Crystal record: Ag3ICl2Br6 (C2/m)

Ag3ICl2Br6 was modelled from AgIBr2 (C2/m) by replacing 66.7% of the I by Cl in an ordered pattern.

r2SCAN: meta-GGA DFT (our DFT code), gave the structure
HSE06: hybrid DFT (our DFT code), relaxed for itself
PBEsol: plane-wave DFT (our DFT code), relaxed for itself
HISS+SOC: hybrid DFT (our DFT code), at the r2SCAN geometry

Computing times, on virtual CPUs of a shared AMD EPYC server
Method | k-points | One run
r2SCAN (our DFT code) | 4×4×3 | 71 s on 1 CPU
r2SCAN (VASP) | 4×4×3 | not given
PBEsol (our DFT code) | 4×4×3 | 36 s on 1 CPU
r2SCAN+D3(BJ) (VASP) | 4×4×3 | not given
TASK (VASP) | 4×4×3 | not given
HSE06 (our DFT code) | 4×4×3 | 80 s on 4 CPUs
HISS+SOC (our DFT code) | 2×2×2 | 2.6 min on 2 CPUs
One run is the wall time to compute the 12-atom cell from scratch, at fixed geometry with those k-points, plus any analysis of its bands, orbitals and charges, which differs between methods.

The formation energy's elemental references include the Br2 molecule and the I2 molecule. HISS is a doubly range-separated hybrid on PBE, with exact exchange only at middle range.

data_Ag3ICl2Br6
_symmetry_space_group_name_H-M 'C2/m'
_symmetry_Int_Tables_number 12
_cell_length_a 7.442
_cell_length_b 12.333
_cell_length_c 7.731
_cell_angle_alpha 90
_cell_angle_beta 94.29
_cell_angle_gamma 90
loop_
_atom_site_label
_atom_site_fract_x
_atom_site_fract_y
_atom_site_fract_z
Br1 0.3483 0.1683 0.2039
Br2 0.1616 0 0.8267
Ag1 0 0.1744 0
Ag2 0 0.5 0
Cl1 0 0.3328 0.5
I1 0 0 0.5

Ag has 6 Br at 2.76 to 2.93 Å.

Property | r2SCAN | HSE06 | PBEsol | HISS+SOC
Band gap (eV) | 0.57 | 1.45 | 0.17 | 1.67
Formation energy (eV/atom) | −0.343 | −0.259 | −0.297 | n/a
Volume per atom (Å³) | 29.48 | 32.18 | 28.02 | n/a
Harmonic-mean electron mass (m_e) | 0.260 | n/a | n/a | n/a
Harmonic-mean hole mass (m_e) | 1.10 | n/a | n/a | n/a

In r2SCAN the gap is indirect; the conduction edge is mainly Br p and Cl p. The tight-binding model GFN1-xTB has no result, as it relaxes the crystal to another structure.

At 0 K, PBEsol finds almost no stiffness against one strain. Its r2SCAN energy of mixing from AgIBr2 and AgClBr2 in the C2/m structure is +4 meV/atom.